Relaxed structures: Bi2O2Se

In Bi2O2Se, one Se atom in 5 was replaced by P, Cl or As. All runs used one cell of 25 atoms, in which the atoms and the lattice relaxed.

P substituting for Se in Bi2O2Se (I4/mmm), 1 in 5, spin-polarized, relaxed in PBE (VASP):
{"group": "I4/m", "cell": {"a": 8.748, "c": 12.478}, "sites": [["Bi", "4e", 0, 0, 0.3525], ["Bi", "16i", 0.0956, 0.7033, 0.147], ["O", "4d", 0, 0.5, 0.25], ["O", "16i", 0.1006, 0.1989, 0.2513], ["P", "2a", 0, 0, 0], ["Se", "8h", 0.1023, 0.6966, 0.5]]}

As substituting for Se in Bi2O2Se (I4/mmm), 1 in 5, spin-polarized, relaxed in PBE (VASP):
{"group": "I4/m", "cell": {"a": 8.765, "c": 12.532}, "sites": [["As", "2a", 0, 0, 0], ["Bi", "4e", 0, 0, 0.3516], ["Bi", "16i", 0.0967, 0.7022, 0.1475], ["O", "4d", 0, 0.5, 0.25], ["O", "16i", 0.1004, 0.1989, 0.2511], ["Se", "8h", 0.1022, 0.6965, 0.5]]}
